Computed properties of YAgTeSe (P2/m)

YAgTeSe was derived from YAgSe2 (P-3m1) by replacing 50% of the Se by Te in an ordered pattern.

How was it computed?
Structure relaxed by r2SCAN in the program VASP. Also run on that structure: the hybrid HSE06 (VASP). Relaxed separately: PBEsol (VASP) and the machine-learned potential PET-MAD-S 1.6.

Computing times, on virtual CPUs of a shared AMD EPYC server
Method | k-points | One run
r2SCAN (VASP) | 6×9×6 | not given
r2SCAN (GPAW) | 6×9×6 | 8.5 min on 8 CPUs
PBEsol (VASP) | 6×9×6 | not given
SCAN+rVV10 (VASP) | 6×9×6 | not given
HSEsol (VASP) | 3×5×3 | not given
HSE06 (VASP) | 3×5×3 | not given
PET-MAD-S 1.6 | n/a | under 1 s on 1 CPU
One run is the wall time to compute the 8-atom cell from scratch, at fixed geometry with those k-points, plus any analysis of its bands, orbitals and charges, which differs between methods.

Spin-orbit coupling is left out of the properties listed below, though the crystal holds Te.

Where are the atoms?
The crystal is monoclinic (P2/m). Its primitive cell in fractional coordinates:
a, b, c = 6.958, 4.259, 7.276 Å; α, β, γ = 90°, 93.01°, 90°
Se 0.7188 0 0.6781
Se 0.2812 0 0.3219
Te 0.7728 0.5 0.1746
Te 0.2272 0.5 0.8254
Y 0.5 0 0
Y 0.5 0.5 0.5
Ag 0 0 0
Ag 0 0.5 0.5

What is known of its stability?
At 0 K, PET-MAD-S 1.6 finds it unstable, with imaginary vibration at the zone centre (down to 35i cm⁻¹).

What does the calculation predict?
Property | Method and value
Band gap (eV) | r2SCAN gives 0.88, HSE06 gives 1.26, PBEsol gives 0.23
Formation energy (eV/atom) | r2SCAN gives −1.245, PBEsol gives −1.037, PET-MAD-S 1.6 gives −1.246
Volume per atom (Å³) | r2SCAN gives 26.92, PBEsol gives 25.42, PET-MAD-S 1.6 gives 26.94
Bulk modulus (GPa) | PET-MAD-S 1.6 gives 47
Harmonic-mean hole mass (m_e) | r2SCAN gives 0.25

In r2SCAN the gap is indirect; the valence edge is mainly Te p and Ag d; the conduction edge is mainly Y d.